Relaxed structures: Hf2ZrTiN4

In Hf2ZrTiN4, every Hf atom was replaced by Nb or Mo. Each began in the structure of Hf2ZrTiN4, and the atoms and the lattice relaxed within its symmetry.

Nb2ZrTiN4 (P4mm), unstable to distortion according to a learned potential, relaxed in PBEsol:
{"group": "P4mm", "cell": {"a": 3.105, "c": 8.775}, "sites": [["N", "1a", 0, 0, 0.0071], ["N", "1a", 0, 0, 0.4956], ["N", "1b", 0.5, 0.5, 0.2457], ["N", "1b", 0.5, 0.5, 0.7509], ["Nb", "1a", 0, 0, 0.7583], ["Nb", "1b", 0.5, 0.5, 0.0014], ["Ti", "1a", 0, 0, 0.2452], ["Zr", "1b", 0.5, 0.5, 0.4959]]}

Mo2ZrTiN4 (P4mm), unstable to distortion according to a learned potential, relaxed in PBEsol:
{"group": "P4mm", "cell": {"a": 3.038, "c": 8.855}, "sites": [["Mo", "1a", 0, 0, 0.7389], ["Mo", "1b", 0.5, 0.5, 0.0172], ["N", "1a", 0, 0, 0.4847], ["N", "1a", 0, 0, 0.9889], ["N", "1b", 0.5, 0.5, 0.2552], ["N", "1b", 0.5, 0.5, 0.7717], ["Ti", "1a", 0, 0, 0.2354], ["Zr", "1b", 0.5, 0.5, 0.508]]}

Nb2ZrTiN4 (P4mm), held on the lattice of Hf2ZrTiN4, relaxed in r2SCAN:
{"group": "P4mm", "cell": {"a": 3.174, "c": 8.962}, "sites": [["N", "1a", 0, 0, 0.0093], ["N", "1a", 0, 0, 0.4957], ["N", "1b", 0.5, 0.5, 0.245], ["N", "1b", 0.5, 0.5, 0.7486], ["Nb", "1a", 0, 0, 0.7645], ["Nb", "1b", 0.5, 0.5, 0.9991], ["Ti", "1a", 0, 0, 0.2431], ["Zr", "1b", 0.5, 0.5, 0.4947]]}

Nb2ZrTiN4 (P4mm), held on the lattice of Hf2ZrTiN4, relaxed in PBEsol:
{"group": "P4mm", "cell": {"a": 3.155, "c": 8.898}, "sites": [["N", "1a", 0, 0, 0.0069], ["N", "1a", 0, 0, 0.4959], ["N", "1b", 0.5, 0.5, 0.2454], ["N", "1b", 0.5, 0.5, 0.751], ["Nb", "1a", 0, 0, 0.76], ["Nb", "1b", 0.5, 0.5, 0.0014], ["Ti", "1a", 0, 0, 0.2439], ["Zr", "1b", 0.5, 0.5, 0.4956]]}
